Crystal record: PbGe2Te3 (Immm)

This crystal was derived from SnGe2Te3 (Immm; itself made from GeTe by substitution) by replacing Sn by Pb.

Method
VASP relaxed the cell in r2SCAN, with PBE PAW potentials (Ge_d, Te, Pb_d), a 500 eV cutoff, Gaussian smearing of 0.1 eV. That geometry also served for the hybrid HSE06@PBE (GPAW). A copy was also relaxed with PBEsol (Quantum ESPRESSO) and the machine-learned potential PET-OMat-S.

Computing times, on virtual CPUs of a shared Intel Xeon server
Method | k-points | One run
r2SCAN (VASP) | 9×9×9 | not given
r2SCAN (GPAW) | 9×9×9 | 8.5 min on 8 CPUs
PBEsol (Quantum ESPRESSO) | 9×9×9 | not given
GLLB-SC (GPAW) | 9×9×9 | 7.8 min on 2 CPUs
HSE06@PBE (GPAW) | 5×5×5 | 8.3 min on 4 CPUs
PET-OMat-S | n/a | under 1 s on 1 CPU
One run is the wall time to compute the 6-atom cell from scratch, at fixed geometry with those k-points, plus any analysis of its bands, orbitals and charges, which differs between methods.

A machine-learned potential finds that this structure, once disturbed, distorts and gains at least 26 meV per atom. Spin-orbit coupling is left out of the properties listed below, though the crystal holds Pb and Te.

Structure
The crystal is orthorhombic (Immm). Its primitive cell in extended XYZ format, in Å:
6
Lattice="-4.3372 0 0 0 6.1893 0 2.1686 -3.0946 -6.5754" pbc="T T T"
Ge 0 0 -4.41
Ge -2.169 3.095 -2.165
Pb 0 0 0
Te 0 3.095 0
Te 0 3.095 -4.186
Te -2.169 0 -2.389

Ge has 6 Te at 2.96 to 3.10 Å.

Properties
Property | Method and value
Band gap (eV) | r2SCAN gives 0.56, HSE06@PBE gives 0.82
Formation energy (eV/atom) | r2SCAN gives −0.135, PBEsol gives −0.152, PET-OMat-S gives −0.161
Volume per atom (Å³) | r2SCAN gives 29.42, PBEsol gives 28.25, PET-OMat-S gives 30.00
Harmonic-mean electron mass (m_e) | r2SCAN gives 0.085

In r2SCAN the valence edge is mainly Te p and Ge s; the conduction edge is mainly Ge p.

Stability
At 0 K, PET-OMat-S finds it unstable, with imaginary vibration at the zone centre (down to 97i cm⁻¹).